Relaxed structures: Sr2Ca6IrPd

One point defect at a time was put into Sr2Ca6IrPd: Sr-on-Ca antisite; Ir-on-Ca antisite; N interstitial. The perfect cell has 40 atoms. Its lattice was held, and the atoms relaxed.

Sr2Ca6IrPd (Fm-3m), relaxed in r2SCAN:
{"group": "Fm-3m", "cell": {"a": 11.414}, "sites": [["Ca", "24e", 0, 0, 0.245], ["Ir", "4a", 0, 0, 0], ["Pd", "4b", 0, 0, 0.5], ["Sr", "8c", 0.25, 0.25, 0.25]]}

Sr2Ca6IrPd (Fm-3m), relaxed in PBEsol:
{"group": "Fm-3m", "cell": {"a": 11.258}, "sites": [["Ca", "24e", 0, 0, 0.2454], ["Ir", "4a", 0, 0, 0], ["Pd", "4b", 0, 0, 0.5], ["Sr", "8c", 0.25, 0.25, 0.25]]}

A neutral Sr-on-Ca antisite in Sr2Ca6IrPd (Fm-3m), 40-atom cell, relaxed in r2SCAN:
{"group": "P4mm", "cell": {"a": 11.414, "c": 11.414}, "sites": [["Ca", "1a", 0, 0, 0.2456], ["Ca", "1a", 0, 0, 0.7555], ["Ca", "1b", 0.5, 0.5, 0.2448], ["Ca", "2c", 0, 0.5, 0.2546], ["Ca", "2c", 0, 0.5, 0.7448], ["Ca", "4e", 0, 0.245, 0.0018], ["Ca", "4e", 0, 0.2549, 0.4989], ["Ca", "4f", 0.2441, 0.5, 0.4994], ["Ca", "4f", 0.2543, 0.5, 0.0009], ["Ir", "1a", 0, 0, 0.0002], ["Ir", "1b", 0.5, 0.5, 0.005], ["Ir", "2c", 0, 0.5, 0.4994], ["Pd", "1a", 0, 0, 0.501], ["Pd", "1b", 0.5, 0.5, 0.4911], ["Pd", "2c", 0, 0.5, 0], ["Sr", "1b", 0.5, 0.5, 0.7516], ["Sr", "4d", 0.2459, 0.2459, 0.7505], ["Sr", "4d", 0.2507, 0.2507, 0.2504]]}

A neutral Sr-on-Ca antisite in Sr2Ca6IrPd (Fm-3m), 40-atom cell, relaxed in PBEsol:
{"group": "P4mm", "cell": {"a": 11.258, "c": 11.258}, "sites": [["Ca", "1a", 0, 0, 0.2459], ["Ca", "1a", 0, 0, 0.7552], ["Ca", "1b", 0.5, 0.5, 0.2449], ["Ca", "2c", 0, 0.5, 0.2543], ["Ca", "2c", 0, 0.5, 0.7451], ["Ca", "4e", 0, 0.2453, 0.0019], ["Ca", "4e", 0, 0.2545, 0.4989], ["Ca", "4f", 0.2445, 0.5, 0.4997], ["Ca", "4f", 0.254, 0.5, 0.0007], ["Ir", "1a", 0, 0, 0.0003], ["Ir", "1b", 0.5, 0.5, 0.0044], ["Ir", "2c", 0, 0.5, 0.4995], ["Pd", "1a", 0, 0, 0.5009], ["Pd", "1b", 0.5, 0.5, 0.4914], ["Pd", "2c", 0, 0.5, 0.9999], ["Sr", "1b", 0.5, 0.5, 0.7513], ["Sr", "4d", 0.2461, 0.2461, 0.7505], ["Sr", "4d", 0.2507, 0.2507, 0.2505]]}

A neutral Ir-on-Ca antisite in Sr2Ca6IrPd (Fm-3m), 40-atom cell, relaxed in r2SCAN:
40
Lattice="0 -11.4139 0 -11.4139 0 0 0 0 -11.4139" pbc="T T T"
Pd -5.607 -11.367 -11.369
Ca -5.784 -2.897 -11.365
Ca -11.277 -2.814 -11.381
Ir -11.358 0 -11.408
Ca -8.498 -5.663 -11.342
Sr -2.858 -8.824 -8.849
Ca -5.428 -5.724 -8.682
Ca -0.364 -5.738 -8.71
Ca -11.12 -0.027 -8.618
Sr -2.831 -2.599 -8.535
Ca -5.96 -0.022 -8.469
Sr -8.572 -3.538 -7.791
Sr -8.697 -7.497 -7.521
Ir -11.074 -5.996 -5.943
Pd -6.411 -5.867 -5.841
Ca -2.737 -5.8 -5.779
Ca -8.506 -11.338 -5.666
Ca -5.437 -8.7 -5.717
Ca -0.363 -8.746 -5.724
Ca -0.032 -3.134 -5.684
Ca -5.628 -2.928 -5.651
Pd 0 -0.231 -5.723
Ir -5.725 -0.109 -5.69
Ca -2.929 -0.069 -5.618
Ir -8.845 -5.144 -5.241
Sr -8.589 -7.682 -3.615
Ca -0.091 -5.683 -3.111
Sr -8.537 -3.131 -3.111
Ca -5.813 -11.365 -2.891
Ca -5.571 -5.662 -2.905
Ca -11.253 -11.389 -2.8
Sr -2.817 -2.764 -2.81
Sr -2.828 -8.583 -2.563
Pd -11.401 -5.74 -0.202
Ir -5.716 -5.7 -0.09
Ca -2.916 -5.596 -0.07
Ca -2.723 -0.104 -0.067
Ca -11.088 -8.627 -0.023
Ca -5.984 -8.473 -0.021
Ca -8.557 -0.065 -0.024

A neutral Ir-on-Ca antisite in Sr2Ca6IrPd (Fm-3m), 40-atom cell, relaxed in PBEsol:
40
Lattice="0 -11.2578 0 -11.2578 0 0 0 0 -11.2578" pbc="T T T"
Ir -11.213 -11.251 -11.242
Pd -5.532 -11.2 -11.21
Ca -8.389 -5.563 -11.192
Ca -5.684 -2.851 -11.219
Ca -11.159 -2.78 -11.22
Sr -2.831 -8.708 -8.777
Ca -0.367 -5.663 -8.565
Ca -5.332 -5.649 -8.574
Ca -10.987 -0.026 -8.485
Sr -2.81 -2.576 -8.371
Ca -5.882 -0.029 -8.354
Sr -8.46 -3.472 -7.743
Sr -8.552 -7.373 -7.424
Ir -10.869 -5.911 -5.835
Pd -6.225 -5.834 -5.782
Ca -2.714 -5.738 -5.698
Ca -8.4 -11.183 -5.583
Ca -5.343 -8.605 -5.638
Ca -0.363 -8.615 -5.643
Ca -0.008 -3.089 -5.601
Ca -5.622 -2.925 -5.564
Pd -0.011 -0.225 -5.63
Ir -5.648 -0.132 -5.607
Ca -2.887 -0.051 -5.544
Ir -8.628 -5.012 -5.199
Sr -8.478 -7.531 -3.609
Ca -0.124 -5.6 -3.05
Sr -8.437 -3.071 -3.03
Ca -5.493 -5.578 -2.883
Ca -11.108 -11.229 -2.756
Ca -5.743 -11.215 -2.843
Sr -2.791 -2.723 -2.83
Sr -2.802 -8.475 -2.485
Pd -11.25 -5.666 -0.18
Ir -5.635 -5.625 -0.1
Ca -2.87 -5.484 -0.071
Ca -2.697 -0.158 -0.066
Ca -10.906 -8.504 -0.014
Ca -5.952 -8.359 -0.03
Ca -8.444 -0.106 -0.01

A neutral N interstitial in Sr2Ca6IrPd (Fm-3m), 40-atom cell, relaxed in r2SCAN:
{"group": "Cmmm", "cell": {"a": 16.142, "b": 16.142, "c": 11.414}, "sites": [["Ca", "8n", 0, 0.2473, 0.2542], ["Ca", "8o", 0.2475, 0, 0.2442], ["Ca", "8p", 0.1268, 0.3776, 0], ["Ca", "8p", 0.136, 0.1306, 0], ["Ca", "8q", 0.1064, 0.3893, 0.5], ["Ca", "8q", 0.1155, 0.1205, 0.5], ["Ir", "4g", 0.2495, 0, 0], ["Ir", "4j", 0, 0.2494, 0.5], ["N", "2c", 0, 0.5, 0.5], ["Pd", "4h", 0.2487, 0, 0.5], ["Pd", "4i", 0, 0.248, 0], ["Sr", "4k", 0, 0, 0.2256], ["Sr", "4l", 0, 0.5, 0.2748], ["Sr", "8m", 0.25, 0.25, 0.2768]]}

A neutral N interstitial in Sr2Ca6IrPd (Fm-3m), 40-atom cell, relaxed in PBEsol:
{"group": "Cmmm", "cell": {"a": 15.921, "b": 15.921, "c": 11.258}, "sites": [["Ca", "8n", 0, 0.2475, 0.2539], ["Ca", "8o", 0.2475, 0, 0.2447], ["Ca", "8p", 0.1268, 0.3774, 0], ["Ca", "8p", 0.1348, 0.1298, 0], ["Ca", "8q", 0.1073, 0.3888, 0.5], ["Ca", "8q", 0.1162, 0.121, 0.5], ["Ir", "4g", 0.2497, 0, 0], ["Ir", "4j", 0, 0.2492, 0.5], ["N", "2c", 0, 0.5, 0.5], ["Pd", "4h", 0.2485, 0, 0.5], ["Pd", "4i", 0, 0.2485, 0], ["Sr", "4k", 0, 0, 0.2288], ["Sr", "4l", 0, 0.5, 0.274], ["Sr", "8m", 0.25, 0.25, 0.2735]]}
